Ti4RuPt (P4/mmm)

This crystal was derived from Ti4RuPd (P4/mmm) by replacing Pd by Pt.

How was it computed?
The geometry is from r2SCAN (VASP, 450 eV cutoff) under symmetry constraints. Values from PBEsol (VASP), the machine-learned potential MACE-MPA-0 and optPBE-vdW (VASP) follow a separate relaxation.

Computing times, on virtual CPUs of a shared Intel Xeon server
Method | k-points | One run
r2SCAN (VASP) | 13×13×4 | 4.9 min on 2 CPUs
PBEsol (VASP) | 13×13×4 | 2.2 min on 1 CPU
optPBE-vdW (VASP) | 13×13×4 | 2.3 min on 1 CPU
MACE-MPA-0 | n/a | under 1 s on 1 CPU
One run is the wall time to compute the 6-atom cell from scratch, at fixed geometry with those k-points, plus any analysis of its bands, orbitals and charges, which differs between methods.

optPBE-vdW is a nonlocal van der Waals functional whose exchange was fitted to molecular dimers. The density of states is a broadened average over interpolated bands, and can be 20% or more from the value at the Fermi level itself.

Where are the atoms?
The crystal is tetragonal (P4/mmm). Its primitive cell in fractional coordinates:
a, b, c = 3.103, 3.103, 9.67 Å; α, β, γ = 90°, 90°, 90°
Ti 0 0 0.3348
Ti 0 0 0.6652
Ti 0.5 0.5 0.1561
Ti 0.5 0.5 0.8439
Ru 0 0 0
Pt 0.5 0.5 0.5

What does the calculation predict?
Method | Formation energy (eV/atom) | Volume per atom (Å³) | Bulk modulus (GPa) | Density of states at E_F (states/eV per atom)
r2SCAN | −0.675 | 15.52 | n/a | 0.60
PBEsol | −0.624 | 15.07 | n/a | 0.63
MACE-MPA-0 | −0.628 | 15.61 | 181 | n/a
optPBE-vdW | −0.627 | 15.74 | n/a | 0.67

It has no band gap in r2SCAN, and the states at the Fermi level are mainly Ti d.

What is known of its stability?
At 0 K, MACE-MPA-0 finds no imaginary vibration in a supercell of 24 atoms.